Magnetic moments of LiInMn4O10 (Pm)

The starting structure is that of LiV2O5 (Pm), with V replaced by Mn, and the Li on one of its sites replaced by In.

Method
VASP relaxed the atoms and the lattice in PBE+U, with PBE PAW potentials (Li_sv, O, Mn_pv, In_d), a 520 eV cutoff, Gaussian smearing of 0.05 eV, U = 3.9 eV on Mn d and 5×7×2 k-points along the computed cell's own vectors. r2SCAN was run once at that geometry, with no U, from the same starting spins. The spins are collinear and spin–orbit coupling is left out, so no moment has an orbital part. An atom's moment is the part within a sphere round it, so the atoms' moments needn't add up to the cell's. In a test, such moments on V to Ni lay typically 0.2 to 0.4 μB from measured ordered moments. In a test, a search of spin orders like the one below ended with antiparallel spins for three in four known antiferromagnets, and with parallel ones for seven in eight ferromagnets.

Computing times, on virtual CPUs of a shared Intel Xeon server
Method | k-points | Work | Runs | Total CPU time
PBE+U (VASP) | 5×7×2 | 1 cell of 16 atoms, relaxed | 9 | 1.9 h
r2SCAN (VASP) | 5×7×2 | 1 cell of 16 atoms, fixed geometry | 1 | 43 min
A total includes any relaxation, mostly from another method's geometry, and further runs for band edges, spin states, other properties or references, whose cells and meshes can differ.

A machine-learned potential finds that the relaxed structure, once disturbed, distorts and gains about 12 meV per atom or more. The atoms moved far, or the cell changed much in shape, as it relaxed. So its bonds may not be those of the starting structure. The PBE+U formation energy is against the pure elements, each relaxed by the same method but with no U on Mn. It includes the fitted corrections of Wang et al. (2021) that the Materials Project uses: −0.687 eV for each O and −1.668 eV for each Mn. In a test on known compounds, such values lay typically 0.05 eV per atom from measured enthalpies, and over 0.18 in one case of ten. It doesn't show whether the crystal is stable against other compounds.

Structure
The crystal is monoclinic (Pm). Its 16-atom cell in JSON:
{"lattice_angstrom": [[4.8692, 0.0, -0.1139], [0.0, 3.5685, 0.0], [-0.2883, 0.0, 11.4966]], "species": ["Li", "O", "O", "O", "O", "O", "O", "O", "O", "O", "O", "Mn", "Mn", "Mn", "Mn", "In"], "fractional": [[0.4461, 0.5, 0.2388], [0.6192, 0.0, 0.1464], [0.386, 0.5, 0.634], [0.4251, 0.5, 0.8656], [0.6351, 0.0, 0.3383], [0.904, 0.0, 0.9267], [0.0624, 0.5, 0.4216], [0.0514, 0.5, 0.0731], [0.9395, 0.0, 0.5618], [0.8789, 0.5, 0.7407], [0.1267, 0.0, 0.2459], [0.0282, 0.5, 0.5922], [0.0273, 0.5, 0.9023], [0.9526, 0.0, 0.1008], [0.9752, 0.0, 0.3881], [0.5422, 0.0, 0.7665]]}

Spin moments in μB, in the same order of atoms:
PBE+U: 0.00 −0.38 −0.08 0.05 −0.38 −0.06 −0.08 −0.09 −0.08 −0.10 −0.11 3.17 3.82 3.04 3.01 0.04
r2SCAN: 0.00 −0.28 0.03 0.11 −0.27 −0.01 0.01 −0.01 0.00 −0.03 0.00 2.90 3.65 2.77 2.73 0.04

Results
Property | Method and value
Net spin moment of the 16-atom cell | PBE+U gives 12.00 μB, r2SCAN gives 12.00 μB
Formation energy | PBE+U gives −1.644 eV/atom
Volume | PBE+U gives 12.48 Å³ per atom

In PBE+U the state given has antiparallel spins that don't cancel, and a gap at the computed k-points. Its spins started with sizes of 5 μB on Mn. The crystal was first relaxed from a start with parallel spins, and two other patterns of signs were then tried at that geometry. The first state is the one given. The nearest other had antiparallel spins that cancel, and lay 116 meV per atom of Mn above it. An order that wasn't tried may lie lower. The relaxation kept the symmetry of the atoms and their starting spins. Any distortions of under 0.02 Å were then averaged out.